SnReS2Se2 (P3m1)

This crystal was built from MoReS2Se2 (P3m1; itself made from MoS2 by substitution) by replacing Mo by Sn.

PBE+D3(BJ): plane-wave DFT (our DFT code), gave the structure
r2SCAN+rVV10: meta-GGA DFT (VASP), at the PBE+D3(BJ) geometry

Computing times, on virtual CPUs of a shared Intel Xeon (Granite Rapids) server
Method | k-points | One run
PBE+D3(BJ) (our DFT code) | 13×13×3 | 57 s on 1 CPU
r2SCAN+rVV10 (VASP) | 13×13×3 | not given
One run is the wall time to compute the 6-atom cell from scratch, at fixed geometry with those k-points, plus any analysis of its bands, orbitals and charges, which differs between methods.

A machine-learned potential finds that this structure, once disturbed, distorts and gains at least 5 meV per atom. The density of states is a broadened average over interpolated bands, and can be 20% or more from the value at the Fermi level itself. The formation energy's elemental references include the S8 molecule.

The crystal is trigonal (P3m1). Its primitive cell in POSCAR format:
SnReS2Se2
1.0
3.4889 0 0
-1.7445 3.0215 0
0 0 11.9018
S Se Sn Re
2 2 1 1
Direct
0 0 0.627
0.6667 0.3333 0.3942
0 0 0.8719
0.6667 0.3333 0.1074
0 0 0.2586
0.6667 0.3333 0.7408

Property | PBE+D3(BJ) | r2SCAN+rVV10
Formation energy (eV/atom) | −0.157 | n/a
Volume per atom (Å³) | 20.91 | n/a
Density of states at E_F (states/eV per atom) | 0.48 | 0.39

It has no band gap in PBE+D3(BJ).